Relaxed structures: Nb2WTiC4

Films of Nb2WTiC4 with (11-20) faces were cut to different thicknesses. Each has the bulk's composition, and bare surfaces. The in-plane lattice was held at the bulk's, and all atoms relaxed.

The (11-20) surface of Nb2WTiC4 (R3m), 4.6 Å film, relaxed in r2SCAN:
24
Lattice="10.3576 0.001 0 -0.9393 5.3186 0 0 0 16.0986" pbc="T T F"
C -0.382 2.753 6.433
C 5.147 0.003 6.507
C 2.296 1.247 6.492
C 7.088 4.017 6.463
Nb 8.971 0.708 6.633
Nb 6.105 1.958 6.627
Ti 3.245 3.304 6.656
W 0.489 4.65 6.735
C 0.026 0.021 8.049
Ti 3.781 0.626 8.049
C 7.529 1.343 8.049
W 1.02 1.979 8.049
C 4.674 2.632 8.049
Nb 8.438 3.35 8.049
C 1.896 3.965 8.049
Nb 5.609 4.662 8.049
Ti 3.245 3.304 9.443
W 0.489 4.65 9.364
Nb 8.971 0.708 9.465
Nb 6.105 1.958 9.472
C 5.147 0.003 9.591
C 2.296 1.247 9.607
C 7.088 4.017 9.635
C -0.382 2.753 9.665

The (11-20) surface of Nb2WTiC4 (R3m), 4.6 Å film, relaxed in PBEsol:
24
Lattice="10.2855 -0.0001 0 -0.9333 5.2849 0 0 0 16.0986" pbc="T T F"
C -0.385 2.726 6.442
C 2.287 1.244 6.498
C 7.033 3.985 6.468
C 4.174 5.284 6.516
Nb 8.904 0.701 6.633
Nb 6.068 1.947 6.63
Ti 3.228 3.282 6.66
W 0.487 4.63 6.735
C 0.017 0.026 8.049
Ti 3.754 0.624 8.049
C 7.476 1.331 8.049
W 1.002 1.977 8.049
C 4.644 2.611 8.049
Nb 8.385 3.326 8.049
C 1.89 3.943 8.049
Nb 5.571 4.625 8.049
Ti 3.228 3.282 9.438
W 0.487 4.63 9.363
Nb 8.904 0.701 9.465
Nb 6.068 1.947 9.469
C 2.287 1.244 9.601
C 7.033 3.985 9.63
C 4.174 5.284 9.583
C -0.385 2.726 9.656

The (11-20) surface of Nb2WTiC4 (R3m), 6.2 Å film, relaxed in r2SCAN:
32
Lattice="10.3576 0.001 0 -0.9393 5.3186 0 0 0 17.6479" pbc="T T F"
C 5.145 0.02 6.518
C 2.284 1.21 6.527
C -0.383 2.753 6.461
C 7.085 4.011 6.474
Nb 8.992 0.684 6.633
Nb 6.066 1.946 6.62
Ti 3.272 3.347 6.671
W 0.495 4.66 6.806
W 0.986 2.014 7.904
Nb 8.452 3.321 7.937
Nb 5.635 4.648 7.948
C 0.027 0.035 8.034
Ti 3.768 0.647 7.991
C 7.526 1.331 7.971
C 4.667 2.638 7.965
C 1.911 3.973 8.044
C 2.381 1.313 9.604
C -0.443 2.695 9.614
Nb 8.922 0.662 9.711
Nb 6.105 1.988 9.7
Ti 3.299 3.306 9.657
C 7.056 3.99 9.677
W 0.517 4.673 9.744
C 4.197 5.297 9.683
W 0.965 2 10.842
Ti 3.742 0.688 10.976
Nb 8.522 3.344 11.015
Nb 5.596 4.606 11.028
C 4.675 2.679 11.13
C 1.814 3.869 11.121
C 0.086 0.094 11.187
C 7.555 1.351 11.174

The (11-20) surface of Nb2WTiC4 (R3m), 6.2 Å film, relaxed in PBEsol:
32
Lattice="10.2855 -0.0001 0 -0.9333 5.2849 0 0 0 17.6479" pbc="T T F"
C 5.107 0.018 6.525
C 2.271 1.21 6.529
C -0.384 2.733 6.457
C 7.035 3.975 6.476
Nb 8.931 0.68 6.642
Nb 6.031 1.944 6.636
Ti 3.244 3.318 6.685
W 0.491 4.63 6.801
W 0.975 2 7.942
C 0.026 0.03 8.05
Ti 3.743 0.643 8.005
C 7.472 1.322 7.991
C 4.632 2.619 7.989
Nb 8.397 3.301 7.962
Nb 5.594 4.616 7.965
C 1.899 3.952 8.06
C 2.366 1.31 9.588
C -0.44 2.673 9.598
Ti 3.277 3.286 9.643
Nb 8.864 0.659 9.686
Nb 6.061 1.973 9.683
C 7.005 3.965 9.657
W 0.508 4.643 9.706
C 4.166 5.261 9.659
W 0.958 1.987 10.847
Ti 3.711 0.676 10.963
Nb 8.464 3.323 11.006
Nb 5.564 4.587 11.012
C 4.64 2.661 11.123
C 1.805 3.852 11.119
C 0.083 0.091 11.191
C 7.502 1.333 11.171

The (11-20) surface of Nb2WTiC4 (R3m), 7.7 Å film, relaxed in r2SCAN:
40
Lattice="10.3576 0.001 0 -0.9393 5.3186 0 0 0 19.1973" pbc="T T F"
C -0.367 2.748 6.39
C 7.05 3.975 6.44
C 5.124 0.015 6.526
C 2.317 1.216 6.491
Nb 9.014 0.741 6.618
Nb 6.077 1.986 6.623
Ti 3.244 3.32 6.684
W 0.497 4.623 6.772
W 1.012 1.961 7.871
Nb 8.441 3.36 7.907
Nb 5.611 4.674 7.933
C 0.037 0.023 8.026
Ti 3.783 0.635 8.021
C 7.537 1.346 7.97
C 4.667 2.643 8
C 1.886 3.963 8.071
Nb 8.968 0.717 9.599
C 2.318 1.338 9.599
Nb 6.134 2.002 9.599
C -0.409 2.681 9.599
Ti 3.266 3.284 9.599
C 7.079 4.002 9.599
W 0.473 4.638 9.599
C 4.19 5.293 9.599
C 1.886 3.963 11.126
C 0.037 0.023 11.171
Ti 3.783 0.635 11.176
C 7.537 1.346 11.228
C 4.667 2.643 11.197
W 1.012 1.961 11.326
Nb 8.441 3.36 11.29
Nb 5.611 4.674 11.264
W 0.497 4.623 12.425
Ti 3.244 3.32 12.513
Nb 9.014 0.741 12.58
Nb 6.077 1.986 12.574
C 5.124 0.015 12.671
C 2.317 1.216 12.706
C -0.367 2.748 12.807
C 7.05 3.975 12.757

The (11-20) surface of Nb2WTiC4 (R3m), 7.7 Å film, relaxed in PBEsol:
40
Lattice="10.2855 -0.0001 0 -0.9333 5.2849 0 0 0 19.1973" pbc="T T F"
C -0.366 2.728 6.409
C 5.084 0.013 6.535
C 2.304 1.209 6.499
C 7.007 3.955 6.45
Nb 8.943 0.715 6.636
Nb 6.037 1.971 6.642
Ti 3.222 3.299 6.701
W 0.497 4.609 6.784
W 0.998 1.964 7.91
Nb 8.393 3.326 7.937
C 0.03 0.025 8.046
Ti 3.753 0.635 8.036
C 7.48 1.331 7.989
C 4.632 2.624 8.018
Nb 5.574 4.636 7.956
C 1.881 3.946 8.086
Nb 8.888 0.696 9.599
C 2.31 1.336 9.599
Nb 6.084 1.98 9.599
C -0.405 2.658 9.599
Ti 3.252 3.271 9.599
C 7.023 3.971 9.599
W 0.474 4.627 9.599
C 4.161 5.257 9.599
C 1.881 3.946 11.111
C 0.03 0.025 11.151
Ti 3.753 0.635 11.161
C 7.48 1.331 11.208
C 4.632 2.624 11.18
Nb 5.574 4.636 11.241
W 0.998 1.964 11.287
Nb 8.393 3.326 11.26
W 0.497 4.609 12.413
Ti 3.222 3.299 12.496
Nb 8.943 0.715 12.561
Nb 6.037 1.971 12.556
C 5.084 0.013 12.662
C 2.304 1.209 12.698
C 7.007 3.955 12.747
C -0.366 2.728 12.788
